Relaxed structures: InGa6P2Sb5

In InGa6P2Sb5, every Ga atom was replaced by B or Al. Each began in the structure of InGa6P2Sb5, and the atoms and the lattice relaxed within its symmetry.

InGa6P2Sb5 (R3m), relaxed in LDA (CP2K):
{"group": "R3m", "cell": {"a": 4.197, "c": 72.168}, "sites": [["Ga", "3a", 0, 0, 0.0054], ["Ga", "3a", 0, 0, 0.137], ["Ga", "3a", 0, 0, 0.4291], ["Ga", "3a", 0, 0, 0.5681], ["Ga", "3a", 0, 0, 0.7212], ["Ga", "3a", 0, 0, 0.8525], ["In", "3a", 0, 0, 0.2859], ["P", "3a", 0, 0, 0.1046], ["P", "3a", 0, 0, 0.3965], ["Sb", "3a", 0, 0, 0.2475], ["Sb", "3a", 0, 0, 0.5319], ["Sb", "3a", 0, 0, 0.6846], ["Sb", "3a", 0, 0, 0.8164], ["Sb", "3a", 0, 0, 0.9692]]}

InB6P2Sb5 (R3m), unstable to distortion according to a learned potential, relaxed in LDA (CP2K):
{"group": "R3m", "cell": {"a": 3.468, "c": 71.035}, "sites": [["B", "3a", 0, 0, 0.0188], ["B", "3a", 0, 0, 0.1339], ["B", "3a", 0, 0, 0.4316], ["B", "3a", 0, 0, 0.5534], ["B", "3a", 0, 0, 0.7293], ["B", "3a", 0, 0, 0.8437], ["In", "3a", 0, 0, 0.2755], ["P", "3a", 0, 0, 0.1069], ["P", "3a", 0, 0, 0.4042], ["Sb", "3a", 0, 0, 0.2329], ["Sb", "3a", 0, 0, 0.5224], ["Sb", "3a", 0, 0, 0.6973], ["Sb", "3a", 0, 0, 0.8126], ["Sb", "3a", 0, 0, 0.9874]]}

InAl6P2Sb5 (R3m), relaxed in LDA (CP2K):
{"group": "R3m", "cell": {"a": 4.215, "c": 72.449}, "sites": [["Al", "3a", 0, 0, 0.0053], ["Al", "3a", 0, 0, 0.1367], ["Al", "3a", 0, 0, 0.4288], ["Al", "3a", 0, 0, 0.5685], ["Al", "3a", 0, 0, 0.7211], ["Al", "3a", 0, 0, 0.8526], ["In", "3a", 0, 0, 0.2861], ["P", "3a", 0, 0, 0.1043], ["P", "3a", 0, 0, 0.3963], ["Sb", "3a", 0, 0, 0.2479], ["Sb", "3a", 0, 0, 0.5322], ["Sb", "3a", 0, 0, 0.6847], ["Sb", "3a", 0, 0, 0.8164], ["Sb", "3a", 0, 0, 0.9691]]}

InAl6P2Sb5 (R3m), held on the lattice of InGa6P2Sb5, relaxed in PBEsol (VASP):
{"group": "R3m", "cell": {"a": 4.231, "c": 72.814}, "sites": [["Al", "3a", 0, 0, 0.0054], ["Al", "3a", 0, 0, 0.1363], ["Al", "3a", 0, 0, 0.4288], ["Al", "3a", 0, 0, 0.5685], ["Al", "3a", 0, 0, 0.7215], ["Al", "3a", 0, 0, 0.8524], ["In", "3a", 0, 0, 0.2862], ["P", "3a", 0, 0, 0.1039], ["P", "3a", 0, 0, 0.3963], ["Sb", "3a", 0, 0, 0.2481], ["Sb", "3a", 0, 0, 0.5321], ["Sb", "3a", 0, 0, 0.685], ["Sb", "3a", 0, 0, 0.8162], ["Sb", "3a", 0, 0, 0.9692]]}

InAl6P2Sb5 (R3m), held on the lattice of InGa6P2Sb5, relaxed in LDA (CP2K):
{"group": "R3m", "cell": {"a": 4.197, "c": 72.169}, "sites": [["Al", "3a", 0, 0, 0.0053], ["Al", "3a", 0, 0, 0.1367], ["Al", "3a", 0, 0, 0.4288], ["Al", "3a", 0, 0, 0.5685], ["Al", "3a", 0, 0, 0.7212], ["Al", "3a", 0, 0, 0.8526], ["In", "3a", 0, 0, 0.2861], ["P", "3a", 0, 0, 0.1042], ["P", "3a", 0, 0, 0.3963], ["Sb", "3a", 0, 0, 0.2479], ["Sb", "3a", 0, 0, 0.5322], ["Sb", "3a", 0, 0, 0.6847], ["Sb", "3a", 0, 0, 0.8163], ["Sb", "3a", 0, 0, 0.9691]]}
